Relaxed structures: WGeSi

Films of WGeSi with (001) faces were cut to different thicknesses. Each has the bulk's composition, and bare surfaces. Indices refer to the conventional cell of the ordered crystal (Cmcm). On the tetragonal axes of the simpler crystal in which Si and Ge aren't told apart, (001) is of the type {110}. The in-plane lattice was held at the bulk's, and all atoms relaxed.

The (001) surface of WGeSi (Cmcm), 4.6 Å film, relaxed in PBEsol (GPAW):
6
Lattice="4.6094 0 0 -2.3047 4.0058 0 0 0 15.3008" pbc="T T F"
Ge 2.305 0.692 6.051
Si 2.305 3.5 6.488
W 0 2.105 6.856
W 2.305 1.901 8.445
Si 0 0.506 8.812
Ge 0 3.313 9.25

The (001) surface of WGeSi (Cmcm), 6.9 Å film, relaxed in PBEsol (GPAW):
9
Lattice="4.6094 0 0 -2.3047 4.0058 0 0 0 17.6016" pbc="T T F"
Ge 2.305 0.742 6.232
Si 2.305 3.293 6.572
W 0 1.964 6.677
Si 0 0.669 8.801
W 2.305 1.963 8.801
Ge 0 3.352 8.801
W 0 1.964 10.925
Si 2.305 3.293 11.03
Ge 2.305 0.742 11.369

The (001) surface of WGeSi (Cmcm), 6.9 Å film, relaxed in PBE (CP2K):
9
Lattice="4.6548 0 0 -2.3274 4.0379 0 0 0 17.6016" pbc="T T F"
Ge 2.327 0.787 6.138
Si 2.327 3.312 6.576
W 0 1.964 6.668
Si 0 0.667 8.801
W 2.327 1.96 8.801
Ge 0 3.373 8.801
W 0 1.964 10.934
Si 2.327 3.312 11.025
Ge 2.327 0.787 11.464

The (001) surface of WGeSi (Cmcm), 9.2 Å film, relaxed in PBEsol (GPAW):
12
Lattice="4.6094 0 0 -2.3047 4.0058 0 0 0 19.9025" pbc="T T F"
Ge 2.305 0.736 6.244
W 0 1.969 6.64
Si 2.305 3.286 6.554
Ge 0 3.363 8.748
Si 0 0.69 8.802
W 2.305 2.017 8.835
W 0 1.989 11.067
Si 2.305 3.316 11.1
Ge 2.305 0.643 11.155
Si 0 0.72 13.348
W 2.305 2.037 13.263
Ge 0 3.27 13.658

The (001) surface of WGeSi (Cmcm), 9.2 Å film, relaxed in PBE (CP2K):
12
Lattice="4.6548 0 0 -2.3274 4.0379 0 0 0 19.9025" pbc="T T F"
Ge 2.327 0.778 6.136
Si 2.327 3.306 6.544
W 0 1.975 6.616
Ge 0 3.397 8.726
Si 0 0.701 8.794
W 2.327 2.034 8.837
W 0 2.004 11.066
Si 2.327 3.336 11.109
Ge 2.327 0.641 11.177
W 2.327 2.062 13.287
Si 0 0.732 13.359
Ge 0 3.259 13.766

The (001) surface of WGeSi (Cmcm), 11.5 Å film, relaxed in PBEsol (GPAW):
15
Lattice="4.6094 0 0 -2.3047 4.0058 0 0 0 22.2033" pbc="T T F"
Ge 2.305 0.726 6.249
W 0 1.965 6.641
Si 2.305 3.279 6.557
Ge 0 3.351 8.747
Si 0 0.688 8.793
W 2.305 2.021 8.848
Ge 2.305 0.656 11.102
W 0 1.97 11.102
Si 2.305 3.314 11.102
Si 0 0.688 13.41
W 2.305 2.021 13.356
Ge 0 3.351 13.457
W 0 1.965 15.562
Si 2.305 3.279 15.647
Ge 2.305 0.726 15.955

The (001) surface of WGeSi (Cmcm), 11.5 Å film, relaxed in PBE (CP2K):
15
Lattice="4.6548 0 0 -2.3274 4.0379 0 0 0 22.2033" pbc="T T F"
Ge 2.327 0.757 6.131
Si 2.327 3.293 6.534
W 0 1.97 6.607
Ge 0 3.383 8.714
Si 0 0.695 8.772
W 2.327 2.038 8.837
Ge 2.327 0.657 11.102
W 0 1.979 11.102
Si 2.327 3.331 11.102
Si 0 0.695 13.432
W 2.327 2.038 13.366
Ge 0 3.383 13.489
W 0 1.97 15.596
Si 2.327 3.293 15.669
Ge 2.327 0.757 16.073
